Monoclinic Ca3CoSi2O8 from first principles

The starting structure is that of Ca3MgSi2O8 (C2/c), with Mg replaced by Co.

Method
VASP relaxed the atoms and the lattice in PBE+U, with PBE PAW potentials (O, Si, Ca_pv, Co), a 520 eV cutoff, Gaussian smearing of 0.05 eV, U = 3.32 eV on Co d and 5×5×2 k-points along the computed cell's own vectors. r2SCAN was run once at that geometry, with no U, from the same starting spins. The spins are collinear and spin–orbit coupling is left out, so no moment has an orbital part. An atom's moment is the part within a sphere round it, so the atoms' moments needn't add up to the cell's. In a test, such moments on V to Ni lay typically 0.2 to 0.4 μB from measured ordered moments. In a test, a search of spin orders like the one below ended with antiparallel spins for three in four known antiferromagnets, and with parallel ones for seven in eight ferromagnets.

Computing times, on virtual CPUs of a shared Intel Xeon server
Method | k-points | Work | Runs | Total CPU time
PBE+U (VASP) | 5×5×2 | 1 cell of 28 atoms, relaxed | 3 | 5 h
r2SCAN (VASP) | 5×5×2 | 1 cell of 28 atoms, fixed geometry | 1 | 2.7 h
A total includes any relaxation, mostly from another method's geometry, and further runs for band edges, spin states, other properties or references, whose cells and meshes can differ.

The PBE+U formation energy is against the pure elements, each relaxed by the same method but with no U on Co. It includes the fitted corrections of Wang et al. (2021) that the Materials Project uses: −0.687 eV for each O and −1.638 eV for each Co. In a test on known compounds, such values lay typically 0.05 eV per atom from measured enthalpies, and over 0.18 in one case of ten. It doesn't show whether the crystal is stable against other compounds.

Structure
The crystal is monoclinic (C2/c). Its 28-atom cell in extended XYZ format, in Å:
28
Lattice="4.8105 -2.6473 -0.005 4.8105 2.6473 -0.005 -0.5081 0 13.4241" pbc="T T T"
O 5.473 -1.637 5.02
O 3.894 -1.637 1.682
O 3.64 1.637 8.394
O 5.218 1.637 11.732
O 7.494 -0.001 5.71
O 1.873 -0.001 0.992
O 1.619 0.001 7.704
O 7.24 0.001 12.422
O 5.04 0.912 5.667
O 4.327 0.912 1.036
O 4.073 -0.912 7.748
O 4.786 -0.912 12.379
O 6.233 0.446 3.346
O 3.134 0.446 3.357
O 2.88 -0.446 10.069
O 5.979 -0.446 10.058
Si 6.071 -0.109 4.857
Si 3.296 -0.109 1.845
Si 3.042 0.109 8.557
Si 5.817 0.109 11.569
Ca 6.459 -0.1 1.174
Ca 2.908 -0.1 5.528
Ca 2.654 0.1 12.24
Ca 6.205 0.1 7.886
Ca 4.683 2.208 3.351
Ca 4.429 -2.208 10.063
Co -0.254 0 6.712
Co 0 0 0

Spin moments in μB, in the same order of atoms:
PBE+U: 0.03 0.03 0.03 0.03 0.03 0.03 0.03 0.03 0.03 0.03 0.03 0.03 0.00 0.00 0.00 0.00 0.01 0.01 0.01 0.01 0.00 0.00 0.00 0.00 0.00 0.00 2.75 2.75
r2SCAN: 0.04 0.04 0.04 0.04 0.03 0.03 0.03 0.03 0.04 0.04 0.04 0.04 0.01 0.01 0.01 0.01 0.01 0.01 0.01 0.01 0.00 0.00 0.00 0.00 0.00 0.00 2.72 2.72

Results
Net spin moment of the 28-atom cell: PBE+U gives 6.00 μB, r2SCAN gives 6.00 μB
Formation energy: PBE+U gives −3.114 eV/atom
Volume: PBE+U gives 12.21 Å³ per atom

In PBE+U the state given has parallel spins, and a gap at the computed k-points. Its spins started with sizes of 4 μB on Co. The crystal was first relaxed from a start with parallel spins, and one other pattern of signs was then tried at that geometry. The first state is the one given. The other had antiparallel spins that cancel, and lay within 1 meV per atom of Co of it, above or below. So small a difference leaves the true order open. The relaxation kept the symmetry of the atoms and their starting spins. Any distortions of under 0.02 Å were then averaged out.